Relaxed structures: Li2NbF6

Films of Li2NbF6 with (10-10) faces were cut to different thicknesses. Each has the bulk's composition, and bare surfaces. The in-plane lattice was held at the bulk's, and all atoms relaxed.

The (10-10) surface of Li2NbF6 (P-31m), 4.3 Å film, relaxed in r2SCAN:
9
Lattice="4.9126 0 0 0 4.6016 0 0 0 15.8537" pbc="T T F"
F 1.471 1.288 6.546
F 3.442 3.314 6.546
Li 0 0 6.638
F 3.983 0.99 7.927
Nb 2.456 2.301 7.927
F 0.93 3.611 7.927
Li 0 0 9.216
F 1.471 1.288 9.308
F 3.442 3.314 9.308

The (10-10) surface of Li2NbF6 (P-31m), 4.3 Å film, relaxed in PBEsol:
9
Lattice="4.9429 0 0 0 4.5921 0 0 0 15.8537" pbc="T T F"
F 1.476 1.302 6.542
F 3.467 3.291 6.542
Li 0 0 6.641
F 3.985 0.983 7.927
Nb 2.471 2.296 7.927
F 0.958 3.61 7.927
Li 0 0 9.213
F 1.476 1.302 9.312
F 3.467 3.291 9.312

The (10-10) surface of Li2NbF6 (P-31m), 8.6 Å film, relaxed in r2SCAN:
18
Lattice="4.9126 0 0 0 4.6016 0 0 0 20.1344" pbc="T T F"
F 1.53 1.218 6.57
F 3.383 3.384 6.57
Li 0 0 6.708
F 4.053 1.084 7.941
Nb 2.456 2.301 7.923
F 0.86 3.517 7.941
F 1.64 1.139 9.323
F 3.272 3.463 9.323
Li 0 0 9.401
Li 2.456 0 10.734
F 4.097 1.139 10.812
F 0.816 3.463 10.812
F 1.597 1.084 12.194
Nb 0 2.301 12.212
F 3.316 3.517 12.194
Li 2.456 0 13.426
F 3.986 1.218 13.564
F 0.927 3.384 13.564

The (10-10) surface of Li2NbF6 (P-31m), 8.6 Å film, relaxed in PBEsol:
18
Lattice="4.9429 0 0 0 4.5921 0 0 0 20.1344" pbc="T T F"
F 1.532 1.232 6.541
F 3.411 3.361 6.541
Li 0 0 6.697
F 4.055 1.084 7.925
Nb 2.471 2.296 7.9
F 0.888 3.508 7.925
F 1.656 1.141 9.308
F 3.287 3.451 9.308
Li 0 0 9.41
Li 2.471 0 10.724
F 4.128 1.141 10.826
F 0.815 3.451 10.826
F 1.583 1.084 12.21
Nb 0 2.296 12.234
F 3.36 3.508 12.21
Li 2.471 0 13.437
F 4.004 1.232 13.593
F 0.939 3.361 13.593

The (10-10) surface of Li2NbF6 (P-31m), 17.1 Å film, relaxed in r2SCAN:
36
Lattice="4.9126 0 0 0 4.6016 0 0 0 28.6956" pbc="T T F"
F 1.53 1.22 6.595
F 3.382 3.381 6.595
Li 0 0 6.731
Nb 2.456 2.301 7.95
F 4.052 1.085 7.962
F 0.861 3.517 7.962
F 1.644 1.141 9.348
F 3.268 3.46 9.348
Li 0 0 9.425
Li 2.456 0 10.801
F 4.104 1.121 10.831
F 0.809 3.481 10.831
F 1.604 1.124 12.217
Nb 0 2.301 12.224
F 3.309 3.477 12.217
Li 2.456 0 13.639
F 4.107 1.123 13.613
F 0.806 3.479 13.613
Li 0 0 15.057
F 1.65 1.123 15.083
F 3.262 3.479 15.083
F 4.06 1.124 16.478
Nb 2.456 2.301 16.471
F 0.853 3.477 16.478
Li 0 0 17.894
F 1.648 1.121 17.864
F 3.265 3.481 17.864
Li 2.456 0 19.271
F 4.101 1.141 19.348
F 0.812 3.46 19.348
F 1.596 1.085 20.733
Nb 0 2.301 20.746
F 3.317 3.517 20.733
Li 2.456 0 21.964
F 3.987 1.22 22.101
F 0.926 3.381 22.101

The (10-10) surface of Li2NbF6 (P-31m), 17.1 Å film, relaxed in PBEsol:
36
Lattice="4.9429 0 0 0 4.5921 0 0 0 28.6956" pbc="T T F"
F 1.534 1.233 6.542
F 3.409 3.359 6.542
Li 0 0 6.695
F 4.055 1.084 7.922
Nb 2.471 2.296 7.904
F 0.888 3.508 7.922
F 1.66 1.144 9.308
F 3.283 3.448 9.308
Li 0 0 9.405
Li 2.471 0 10.777
F 4.136 1.125 10.819
F 0.807 3.467 10.819
F 1.604 1.127 12.205
Nb 0 2.296 12.212
F 3.339 3.465 12.205
Li 2.471 0 13.633
F 4.138 1.126 13.6
F 0.805 3.466 13.6
Li 0 0 15.062
F 1.667 1.126 15.096
F 3.276 3.466 15.096
F 4.076 1.127 16.491
Nb 2.471 2.296 16.484
F 0.867 3.465 16.491
Li 0 0 17.919
F 1.664 1.125 17.877
F 3.279 3.467 17.877
Li 2.471 0 19.29
F 4.131 1.144 19.388
F 0.812 3.448 19.388
F 1.583 1.084 20.774
Nb 0 2.296 20.792
F 3.36 3.508 20.774
Li 2.471 0 22.001
F 4.005 1.233 22.153
F 0.937 3.359 22.153
